Relaxed structures: FeSe

A uniaxial stress strained FeSe along [010]. Positive strain is tensile. The atoms and the rest of the lattice relaxed, so that the only stress is the imposed one.

FeSe (Cmme), -1.5% uniaxial strain along [010], spin-polarized, relaxed in rev-vdW-DF2 (VASP):
{"group": "Cmme", "cell": {"a": 5.087, "b": 5.102, "c": 5.607}, "sites": [["Fe", "4a", 0.25, 0, 0], ["Se", "4g", 0, 0.25, 0.7367]]}

FeSe (Cmme), +1.5% uniaxial strain along [010], spin-polarized, relaxed in rev-vdW-DF2 (VASP):
{"group": "Cmme", "cell": {"a": 5.093, "b": 5.257, "c": 5.526}, "sites": [["Fe", "4a", 0.25, 0, 0], ["Se", "4g", 0, 0.25, 0.7381]]}

FeSe (Cmme), +3% uniaxial strain along [010], spin-polarized, relaxed in rev-vdW-DF2 (VASP):
{"group": "Cmme", "cell": {"a": 5.105, "b": 5.335, "c": 5.479}, "sites": [["Fe", "4a", 0.25, 0, 0], ["Se", "4g", 0, 0.25, 0.7387]]}

FeSe (Cmme), +3% uniaxial strain along [010], other dimensions held, spin-polarized, relaxed in rev-vdW-DF2 (VASP):
{"group": "Cmme", "cell": {"a": 5.086, "b": 5.335, "c": 5.569}, "sites": [["Fe", "4a", 0.25, 0, 0], ["Se", "4g", 0, 0.25, 0.7415]]}
